Relaxed structures: Na2GaI3

In Na2GaI3, one I atom in 27 (site 2 of 2) was replaced by S or Br. All runs used one cell of 54 atoms, in which the atoms and the lattice relaxed.

Na2GaI3 (Immm), relaxed in PBEsol (our DFT code):
{"group": "Immm", "cell": {"a": 4.545, "b": 6.42, "c": 13.647}, "sites": [["Ga", "2a", 0, 0, 0], ["I", "2d", 0, 0.5, 0], ["I", "4j", 0, 0.5, 0.3312], ["Na", "4i", 0, 0, 0.3341]]}

Na2GaI3 (Immm), relaxed in HSE06 (VASP):
{"group": "Immm", "cell": {"a": 4.621, "b": 6.557, "c": 13.911}, "sites": [["Ga", "2a", 0, 0, 0], ["I", "2d", 0, 0.5, 0], ["I", "4j", 0, 0.5, 0.3285], ["Na", "4i", 0, 0, 0.3343]]}

Na2GaI3 (Immm), relaxed in PBE0 (VASP):
{"group": "Immm", "cell": {"a": 4.615, "b": 6.548, "c": 13.889}, "sites": [["Ga", "2a", 0, 0, 0], ["I", "2d", 0, 0.5, 0], ["I", "4j", 0, 0.5, 0.3283], ["Na", "4i", 0, 0, 0.3344]]}

S substituting for I (site 2 of 2) in Na2GaI3 (Immm), 1 in 27, spin-polarized, relaxed in r2SCAN (our DFT code):
{"group": "Imm2", "cell": {"a": 13.765, "b": 19.287, "c": 13.811}, "sites": [["Ga", "2b", 0, 0.5, 0.3249], ["Ga", "4c", 0.1332, 0, 0.8651], ["Ga", "4d", 0, 0.1669, 0.332], ["Ga", "8e", 0.1658, 0.3327, 0.8343], ["I", "2a", 0, 0, 0.332], ["I", "2a", 0, 0, 0.6689], ["I", "4c", 0.164, 0.5, 0.1615], ["I", "4c", 0.168, 0.5, 0.8313], ["I", "4c", 0.173, 0.5, 0.5042], ["I", "4d", 0, 0.3303, 0.0003], ["I", "4d", 0, 0.333, 0.3326], ["I", "4d", 0, 0.3334, 0.6622], ["I", "8e", 0.1651, 0.1661, 0.1611], ["I", "8e", 0.1652, 0.1635, 0.834], ["I", "8e", 0.1673, 0.1669, 0.5043], ["Na", "2b", 0, 0.5, 0.6655], ["Na", "2b", 0, 0.5, 0.9993], ["Na", "4c", 0.1553, 0, 0.1571], ["Na", "4c", 0.1686, 0, 0.5017], ["Na", "4d", 0, 0.154, 0.9989], ["Na", "4d", 0, 0.1666, 0.6671], ["Na", "8e", 0.1659, 0.3351, 0.167], ["Na", "8e", 0.1669, 0.3341, 0.4984], ["S", "2a", 0, 0, 0.9846]]}

S substituting for I (site 2 of 2) in Na2GaI3 (Immm), 1 in 27, spin-polarized, relaxed in PBEsol (our DFT code):
{"group": "Imm2", "cell": {"a": 13.59, "b": 18.984, "c": 13.587}, "sites": [["Ga", "2b", 0, 0.5, 0.6622], ["Ga", "4c", 0.1359, 0, 0.1957], ["Ga", "4d", 0, 0.1667, 0.666], ["Ga", "8e", 0.1663, 0.3329, 0.1671], ["I", "2a", 0, 0, 0.0033], ["I", "2a", 0, 0, 0.6659], ["I", "4c", 0.1659, 0.5, 0.4987], ["I", "4c", 0.1685, 0.5, 0.1641], ["I", "4c", 0.1709, 0.5, 0.8349], ["I", "4d", 0, 0.3295, 0.3318], ["I", "4d", 0, 0.333, 0.6667], ["I", "4d", 0, 0.3332, 0.9987], ["I", "8e", 0.1655, 0.1647, 0.1672], ["I", "8e", 0.1663, 0.1665, 0.4978], ["I", "8e", 0.1672, 0.167, 0.8348], ["Na", "2b", 0, 0.5, 0.3343], ["Na", "2b", 0, 0.5, 0.999], ["Na", "4c", 0.1512, 0, 0.4853], ["Na", "4c", 0.1688, 0, 0.8348], ["Na", "4d", 0, 0.1526, 0.3331], ["Na", "4d", 0, 0.1665, 0.9999], ["Na", "8e", 0.1655, 0.335, 0.5], ["Na", "8e", 0.1667, 0.334, 0.8323], ["S", "2a", 0, 0, 0.3196]]}

S substituting for I (site 2 of 2) in Na2GaI3 (Immm), 1 in 27, spin-polarized, relaxed in HSE06 (VASP):
{"group": "Imm2", "cell": {"a": 13.829, "b": 19.412, "c": 13.873}, "sites": [["Ga", "2a", 0, 0, 0.6736], ["Ga", "4c", 0.1332, 0.5, 0.1363], ["Ga", "4d", 0, 0.3331, 0.6675], ["Ga", "8e", 0.166, 0.1673, 0.166], ["I", "2b", 0, 0.5, 0.3296], ["I", "2b", 0, 0.5, 0.6681], ["I", "4c", 0.1638, 0, 0.839], ["I", "4c", 0.1676, 0, 0.1684], ["I", "4c", 0.1729, 0, 0.4957], ["I", "4d", 0, 0.1665, 0.3384], ["I", "4d", 0, 0.1671, 0.6673], ["I", "4d", 0, 0.1697, 0.9992], ["I", "8e", 0.1649, 0.3342, 0.8393], ["I", "8e", 0.1655, 0.3368, 0.1663], ["I", "8e", 0.167, 0.3331, 0.4952], ["Na", "2a", 0, 0, 0.3349], ["Na", "2a", 0, 0, 0.9999], ["Na", "4c", 0.1585, 0.5, 0.8399], ["Na", "4c", 0.1694, 0.5, 0.4976], ["Na", "4d", 0, 0.3331, 0.3328], ["Na", "4d", 0, 0.3462, 0.0016], ["Na", "8e", 0.1655, 0.1646, 0.8335], ["Na", "8e", 0.167, 0.1657, 0.5016], ["S", "2b", 0, 0.5, 0.0188]]}

S substituting for I (site 2 of 2) in Na2GaI3 (Immm), 1 in 27, spin-polarized, relaxed in PBE0 (VASP):
{"group": "Imm2", "cell": {"a": 13.799, "b": 19.372, "c": 13.842}, "sites": [["Ga", "2b", 0, 0.5, 0.3267], ["Ga", "4c", 0.1335, 0, 0.8638], ["Ga", "4d", 0, 0.1669, 0.3326], ["Ga", "8e", 0.1661, 0.3327, 0.8339], ["I", "2a", 0, 0, 0.332], ["I", "2a", 0, 0, 0.6705], ["I", "4c", 0.1643, 0.5, 0.1612], ["I", "4c", 0.1677, 0.5, 0.8316], ["I", "4c", 0.1724, 0.5, 0.5044], ["I", "4d", 0, 0.3303, 0.0011], ["I", "4d", 0, 0.3329, 0.3327], ["I", "4d", 0, 0.3334, 0.6615], ["I", "8e", 0.1651, 0.1658, 0.1604], ["I", "8e", 0.1656, 0.1632, 0.8336], ["I", "8e", 0.1669, 0.1669, 0.5049], ["Na", "2b", 0, 0.5, 0.0003], ["Na", "2b", 0, 0.5, 0.6653], ["Na", "4c", 0.1581, 0, 0.1597], ["Na", "4c", 0.1691, 0, 0.5023], ["Na", "4d", 0, 0.154, 0.9983], ["Na", "4d", 0, 0.1669, 0.6673], ["Na", "8e", 0.1656, 0.3353, 0.1666], ["Na", "8e", 0.1669, 0.3342, 0.4983], ["S", "2a", 0, 0, 0.9817]]}

Br substituting for I (site 2 of 2) in Na2GaI3 (Immm), 1 in 27, relaxed in r2SCAN (our DFT code):
{"group": "Imm2", "cell": {"a": 13.773, "b": 19.518, "c": 13.836}, "sites": [["Br", "2a", 0, 0, 0.0118], ["Ga", "2b", 0, 0.5, 0.3341], ["Ga", "4c", 0.1644, 0, 0.8353], ["Ga", "4d", 0, 0.1665, 0.333], ["Ga", "8e", 0.166, 0.334, 0.8341], ["I", "2a", 0, 0, 0.3327], ["I", "2a", 0, 0, 0.6611], ["I", "4c", 0.1675, 0.5, 0.5043], ["I", "4c", 0.1676, 0.5, 0.8327], ["I", "4c", 0.1696, 0.5, 0.1654], ["I", "4d", 0, 0.3328, 0.0044], ["I", "4d", 0, 0.3333, 0.3333], ["I", "4d", 0, 0.3335, 0.6618], ["I", "8e", 0.1659, 0.1659, 0.1613], ["I", "8e", 0.1662, 0.1664, 0.8337], ["I", "8e", 0.1669, 0.1667, 0.5048], ["Na", "2b", 0, 0.5, 0.6681], ["Na", "2b", 0, 0.5, 0.9996], ["Na", "4c", 0.159, 0, 0.1606], ["Na", "4c", 0.1668, 0, 0.4981], ["Na", "4d", 0, 0.1569, 0.999], ["Na", "4d", 0, 0.1668, 0.6677], ["Na", "8e", 0.1664, 0.3327, 0.1677], ["Na", "8e", 0.1668, 0.3332, 0.4989]]}

Br substituting for I (site 2 of 2) in Na2GaI3 (Immm), 1 in 27, relaxed in PBEsol (our DFT code):
{"group": "Imm2", "cell": {"a": 13.603, "b": 19.225, "c": 13.617}, "sites": [["Br", "2a", 0, 0, 0.0068], ["Ga", "2b", 0, 0.5, 0.3337], ["Ga", "4c", 0.1631, 0, 0.837], ["Ga", "4d", 0, 0.1666, 0.3332], ["Ga", "8e", 0.1663, 0.3339, 0.8337], ["I", "2a", 0, 0, 0.3325], ["I", "2a", 0, 0, 0.6639], ["I", "4c", 0.1671, 0.5, 0.5023], ["I", "4c", 0.1678, 0.5, 0.8324], ["I", "4c", 0.1696, 0.5, 0.1678], ["I", "4d", 0, 0.3322, 0.0019], ["I", "4d", 0, "1/3", 0.3333], ["I", "4d", 0, 0.3334, 0.6644], ["I", "8e", 0.1661, 0.166, 0.1639], ["I", "8e", 0.1663, 0.1666, 0.8336], ["I", "8e", 0.1667, 0.1666, 0.5023], ["Na", "2b", 0, 0.5, 0], ["Na", "2b", 0, 0.5, 0.6682], ["Na", "4c", 0.1596, 0, 0.1604], ["Na", "4c", 0.1669, 0, 0.4986], ["Na", "4d", 0, 0.1582, 0.9991], ["Na", "4d", 0, 0.1668, 0.6674], ["Na", "8e", 0.1664, 0.333, 0.1672], ["Na", "8e", 0.1667, 0.3332, 0.4992]]}

Br substituting for I (site 2 of 2) in Na2GaI3 (Immm), 1 in 27, relaxed in HSE06 (VASP):
{"group": "Imm2", "cell": {"a": 13.832, "b": 19.639, "c": 13.882}, "sites": [["Br", "2b", 0, 0.5, 0.9888], ["Ga", "2a", 0, 0, 0.6661], ["Ga", "4c", 0.1645, 0.5, 0.1646], ["Ga", "4d", 0, 0.3335, 0.6668], ["Ga", "8e", 0.1661, 0.166, 0.166], ["I", "2b", 0, 0.5, 0.3391], ["I", "2b", 0, 0.5, 0.6674], ["I", "4c", 0.1675, 0, 0.4953], ["I", "4c", 0.1676, 0, 0.1672], ["I", "4c", 0.1693, 0, 0.8351], ["I", "4d", 0, 0.1665, 0.3384], ["I", "4d", 0, 0.1667, 0.6667], ["I", "4d", 0, 0.1669, 0.9954], ["I", "8e", 0.1659, 0.3341, 0.8389], ["I", "8e", 0.1662, 0.3336, 0.1663], ["I", "8e", 0.1668, 0.3333, 0.4949], ["Na", "2a", 0, 0, 0.0005], ["Na", "2a", 0, 0, 0.3317], ["Na", "4c", 0.1588, 0.5, 0.8397], ["Na", "4c", 0.1669, 0.5, 0.5018], ["Na", "4d", 0, 0.3332, 0.3324], ["Na", "4d", 0, 0.343, 0.0007], ["Na", "8e", 0.1663, 0.1672, 0.8326], ["Na", "8e", 0.1668, 0.1668, 0.501]]}

Br substituting for I (site 2 of 2) in Na2GaI3 (Immm), 1 in 27, relaxed in PBE0 (VASP):
{"group": "Imm2", "cell": {"a": 13.81, "b": 19.61, "c": 13.861}, "sites": [["Br", "2a", 0, 0, 0.3444], ["Ga", "2b", 0, 0.5, 0.6671], ["Ga", "4c", 0.1642, 0, 0.169], ["Ga", "4d", 0, 0.1666, 0.6666], ["Ga", "8e", 0.1661, 0.334, 0.1673], ["I", "2a", 0, 0, 0.6659], ["I", "2a", 0, 0, 0.9941], ["I", "4c", 0.1675, 0.5, 0.8383], ["I", "4c", 0.1676, 0.5, 0.1661], ["I", "4c", 0.1694, 0.5, 0.4981], ["I", "4d", 0, 0.333, 0.3381], ["I", "4d", 0, 0.3333, 0.6667], ["I", "4d", 0, 0.3335, 0.9947], ["I", "8e", 0.1659, 0.1659, 0.4942], ["I", "8e", 0.1662, 0.1664, 0.167], ["I", "8e", 0.1668, 0.1667, 0.8386], ["Na", "2b", 0, 0.5, 0.0017], ["Na", "2b", 0, 0.5, 0.3329], ["Na", "4c", 0.1589, 0, 0.4938], ["Na", "4c", 0.1669, 0, 0.8315], ["Na", "4d", 0, 0.1572, 0.3325], ["Na", "4d", 0, 0.1668, 0.001], ["Na", "8e", 0.1663, 0.3328, 0.5008], ["Na", "8e", 0.1668, 0.3332, 0.8323]]}
